Relaxed structures: La2O3

In La2O3, one O atom in 18 was replaced by N or S. All runs used one cell of 30 atoms, in which the atoms and the lattice relaxed.

N substituting for O in La2O3 (R-3c), 1 in 18, spin-polarized, relaxed in HSE06:
{"group": "C2", "cell": {"a": 10.767, "b": 6.249, "c": 15.756, "beta": 90.6}, "sites": [["La", "4c", 0.0014, 0.3349, 0.6113], ["La", "4c", 0.0049, 0.3357, 0.8863], ["La", "4c", 0.1635, 0.8336, 0.2225], ["La", "4c", 0.1658, 0.8354, 0.4453], ["La", "4c", 0.1691, 0.8346, 0.7201], ["La", "4c", 0.1714, 0.8266, 0.9422], ["N", "2a", 0, 0.0387, 0], ["O", "2b", 0, 0.6214, 0.5], ["O", "4c", 0.0212, 0.9787, 0.3341], ["O", "4c", 0.028, 0.6887, 0.8299], ["O", "4c", 0.1429, 0.4744, 0.9993], ["O", "4c", 0.1433, 0.1914, 0.5], ["O", "4c", 0.1646, 0.5478, 0.334], ["O", "4c", 0.1705, 0.1213, 0.8317], ["O", "4c", 0.1868, 0.1884, 0.1667], ["O", "4c", 0.1925, 0.4783, 0.6657]]}

N substituting for O in La2O3 (R-3c), 1 in 18, spin-polarized, relaxed in PBEsol:
{"group": "C2", "cell": {"a": 10.745, "b": 6.225, "c": 15.407, "beta": 90.31}, "sites": [["La", "4c", 0.0006, 0.6691, 0.1128], ["La", "4c", 0.0015, 0.6683, 0.3852], ["La", "4c", 0.165, 0.1669, 0.7197], ["La", "4c", 0.1664, 0.1693, 0.9459], ["La", "4c", 0.1674, 0.1679, 0.219], ["La", "4c", 0.1682, 0.1618, 0.4445], ["N", "2b", 0, 0.3678, 0.5], ["O", "2a", 0, 0.9535, 0], ["O", "4c", 0.0242, 0.3125, 0.8329], ["O", "4c", 0.0272, 0.0216, 0.3296], ["O", "4c", 0.1407, 0.8053, 0.4994], ["O", "4c", 0.1422, 0.5265, 0], ["O", "4c", 0.1654, 0.8845, 0.8332], ["O", "4c", 0.1683, 0.4508, 0.3331], ["O", "4c", 0.1916, 0.5251, 0.6665], ["O", "4c", 0.1926, 0.8097, 0.1664]]}

N substituting for O in La2O3 (R-3c), 1 in 18, spin-polarized, relaxed in r2SCAN:
{"group": "C2", "cell": {"a": 10.822, "b": 6.277, "c": 15.635, "beta": 90.47}, "sites": [["La", "4c", 0.001, 0.6689, 0.1124], ["La", "4c", 0.003, 0.669, 0.3852], ["La", "4c", 0.1642, 0.1671, 0.7208], ["La", "4c", 0.1661, 0.1692, 0.9458], ["La", "4c", 0.1683, 0.1681, 0.2192], ["La", "4c", 0.1698, 0.1605, 0.4434], ["N", "2b", 0, 0.3685, 0.5], ["O", "2a", 0, 0.9545, 0], ["O", "4c", 0.0227, 0.3127, 0.8334], ["O", "4c", 0.0277, 0.0214, 0.3295], ["O", "4c", 0.1418, 0.8058, 0.4993], ["O", "4c", 0.1428, 0.5257, 0], ["O", "4c", 0.165, 0.8829, 0.8336], ["O", "4c", 0.1694, 0.4529, 0.3325], ["O", "4c", 0.1893, 0.5235, 0.6666], ["O", "4c", 0.1925, 0.8108, 0.1661]]}

N substituting for O in La2O3 (R-3c), 1 in 18, spin-polarized, relaxed in r2SCAN+D4:
{"group": "C2", "cell": {"a": 10.807, "b": 6.267, "c": 15.534, "beta": 90.46}, "sites": [["La", "4c", 0.001, 0.669, 0.1129], ["La", "4c", 0.0026, 0.6689, 0.3848], ["La", "4c", 0.1643, 0.1672, 0.7201], ["La", "4c", 0.1662, 0.1694, 0.9462], ["La", "4c", 0.1682, 0.1681, 0.2187], ["La", "4c", 0.1695, 0.1605, 0.444], ["N", "2b", 0, 0.3677, 0.5], ["O", "2a", 0, 0.9545, 0], ["O", "4c", 0.023, 0.3128, 0.8333], ["O", "4c", 0.0278, 0.0211, 0.3293], ["O", "4c", 0.1416, 0.8057, 0.4994], ["O", "4c", 0.1427, 0.526, 0], ["O", "4c", 0.165, 0.8833, 0.8335], ["O", "4c", 0.1692, 0.4525, 0.3326], ["O", "4c", 0.1897, 0.5239, 0.6666], ["O", "4c", 0.1926, 0.8106, 0.1661]]}

S substituting for O in La2O3 (R-3c), 1 in 18, relaxed in HSE06:
{"group": "C2", "cell": {"a": 10.823, "b": 6.292, "c": 16.088, "beta": 93.08}, "sites": [["La", "4c", 0.0082, 0.6724, 0.1088], ["La", "4c", 0.0336, 0.6665, 0.3722], ["La", "4c", 0.1437, 0.169, 0.7285], ["La", "4c", 0.1626, 0.1727, 0.9467], ["La", "4c", 0.1837, 0.1697, 0.2115], ["La", "4c", 0.2056, 0.1385, 0.4297], ["O", "2a", 0, 0.9585, 0], ["O", "4c", 0.0111, 0.3161, 0.8378], ["O", "4c", 0.0488, 0.0113, 0.3166], ["O", "4c", 0.143, 0.5295, 0.9997], ["O", "4c", 0.1532, 0.8129, 0.4823], ["O", "4c", 0.1546, 0.8874, 0.8391], ["O", "4c", 0.1645, 0.5323, 0.6808], ["O", "4c", 0.1894, 0.4562, 0.3234], ["O", "4c", 0.2036, 0.8128, 0.1612], ["S", "2b", 0, 0.3469, 0.5]]}

S substituting for O in La2O3 (R-3c), 1 in 18, relaxed in PBEsol:
{"group": "C2", "cell": {"a": 10.79, "b": 6.277, "c": 15.715, "beta": 92.85}, "sites": [["La", "4c", 0.0077, 0.3393, 0.6105], ["La", "4c", 0.0291, 0.3352, 0.8737], ["La", "4c", 0.1456, 0.8351, 0.2266], ["La", "4c", 0.163, 0.8399, 0.448], ["La", "4c", 0.182, 0.8368, 0.71], ["La", "4c", 0.2032, 0.8046, 0.9304], ["O", "2b", 0, 0.6223, 0.5], ["O", "4c", 0.0133, 0.981, 0.3378], ["O", "4c", 0.0491, 0.678, 0.8165], ["O", "4c", 0.1417, 0.1978, 0.4996], ["O", "4c", 0.1466, 0.4796, 0.9874], ["O", "4c", 0.1558, 0.5572, 0.3387], ["O", "4c", 0.1667, 0.1997, 0.1812], ["O", "4c", 0.1865, 0.121, 0.8248], ["O", "4c", 0.2041, 0.4783, 0.6615], ["S", "2a", 0, 0.0107, 0]]}

S substituting for O in La2O3 (R-3c), 1 in 18, relaxed in r2SCAN:
{"group": "C2", "cell": {"a": 10.875, "b": 6.323, "c": 15.94, "beta": 92.9}, "sites": [["La", "4c", 0.0078, 0.3395, 0.6101], ["La", "4c", 0.0299, 0.335, 0.8736], ["La", "4c", 0.1452, 0.8352, 0.2271], ["La", "4c", 0.163, 0.84, 0.4477], ["La", "4c", 0.1823, 0.8368, 0.7104], ["La", "4c", 0.2038, 0.804, 0.9302], ["O", "2b", 0, 0.6241, 0.5], ["O", "4c", 0.0124, 0.982, 0.3377], ["O", "4c", 0.0486, 0.6772, 0.8164], ["O", "4c", 0.1423, 0.1973, 0.4996], ["O", "4c", 0.1485, 0.4792, 0.9866], ["O", "4c", 0.1557, 0.5559, 0.3388], ["O", "4c", 0.166, 0.1993, 0.181], ["O", "4c", 0.1871, 0.1226, 0.8246], ["O", "4c", 0.2037, 0.4792, 0.6613], ["S", "2a", 0, 0.0096, 0]]}

S substituting for O in La2O3 (R-3c), 1 in 18, relaxed in r2SCAN+D4:
{"group": "C2", "cell": {"a": 10.859, "b": 6.314, "c": 15.824, "beta": 92.85}, "sites": [["La", "4c", 0.0077, 0.6731, 0.1107], ["La", "4c", 0.0287, 0.6689, 0.374], ["La", "4c", 0.1456, 0.1683, 0.7265], ["La", "4c", 0.163, 0.1736, 0.9482], ["La", "4c", 0.1819, 0.1703, 0.2098], ["La", "4c", 0.2033, 0.1368, 0.4305], ["O", "2a", 0, 0.9572, 0], ["O", "4c", 0.0127, 0.3151, 0.8377], ["O", "4c", 0.0486, 0.0101, 0.3163], ["O", "4c", 0.1422, 0.531, 0.9996], ["O", "4c", 0.1469, 0.8124, 0.4881], ["O", "4c", 0.156, 0.8897, 0.8387], ["O", "4c", 0.1663, 0.5328, 0.6811], ["O", "4c", 0.1865, 0.4559, 0.325], ["O", "4c", 0.2037, 0.8125, 0.1613], ["S", "2b", 0, 0.3416, 0.5]]}
